Relaxed structures: MnAl2Ge

Films of MnAl2Ge with (001) faces were cut to different thicknesses. Each has the bulk's composition, and bare surfaces. Indices refer to the conventional cell of the ordered crystal (Cmcm). The in-plane lattice was held at the bulk's, and all atoms relaxed.

The (001) surface of MnAl2Ge (Cmcm), 3.9 Å film, spin-polarized, relaxed in PBEsol:
4
Lattice="4.2712 -0.0004 0 -1.7056 3.4153 0 0 0 15.7611" pbc="T T F"
Al 1.445 2.855 6.579
Mn 1.345 0.672 7.881
Ge -0.798 1.735 7.881
Al 1.445 2.855 9.182

The (001) surface of MnAl2Ge (Cmcm), 7.9 Å film, spin-polarized, relaxed in PBEsol:
8
Lattice="4.2712 -0.0004 0 -1.7056 3.4153 0 0 0 19.6967" pbc="T T F"
Al 1.35 2.808 6.64
Ge 3.394 1.695 7.749
Mn 1.256 0.627 7.882
Al 1.488 2.876 9.29
Al 1.078 0.538 10.407
Mn 1.31 2.788 11.815
Ge -0.829 1.72 11.947
Al 1.215 0.607 13.056

The (001) surface of MnAl2Ge (Cmcm), 11.8 Å film, spin-polarized, relaxed in PBEsol:
12
Lattice="4.2712 -0.0004 0 -1.7056 3.4153 0 0 0 23.6324" pbc="T T F"
Al 1.371 2.818 6.638
Ge -0.842 1.713 7.746
Mn 1.29 0.644 7.889
Al 1.533 2.899 9.274
Al 1.132 0.565 10.421
Ge -0.836 1.716 11.816
Mn 1.295 2.78 11.816
Al 1.132 0.565 13.212
Al 1.533 2.899 14.358
Mn 1.29 0.644 15.743
Ge -0.842 1.713 15.887
Al 1.371 2.818 16.994

The (001) surface of MnAl2Ge (Cmcm), 15.7 Å film, spin-polarized, relaxed in PBEsol:
16
Lattice="4.2712 -0.0004 0 -1.7056 3.4153 0 0 0 27.568" pbc="T T F"
Al 1.338 2.802 6.64
Ge 3.395 1.696 7.747
Mn 1.256 0.627 7.89
Al 1.503 2.884 9.278
Al 1.104 0.551 10.423
Ge 3.394 1.695 11.812
Mn 1.258 2.762 11.822
Al 1.091 0.545 13.194
Al 1.475 2.87 14.374
Mn 1.307 0.653 15.746
Ge -0.829 1.72 15.756
Al 1.462 2.864 17.145
Al 1.062 0.53 18.29
Mn 1.309 2.787 19.678
Ge -0.83 1.719 19.821
Al 1.227 0.613 20.928
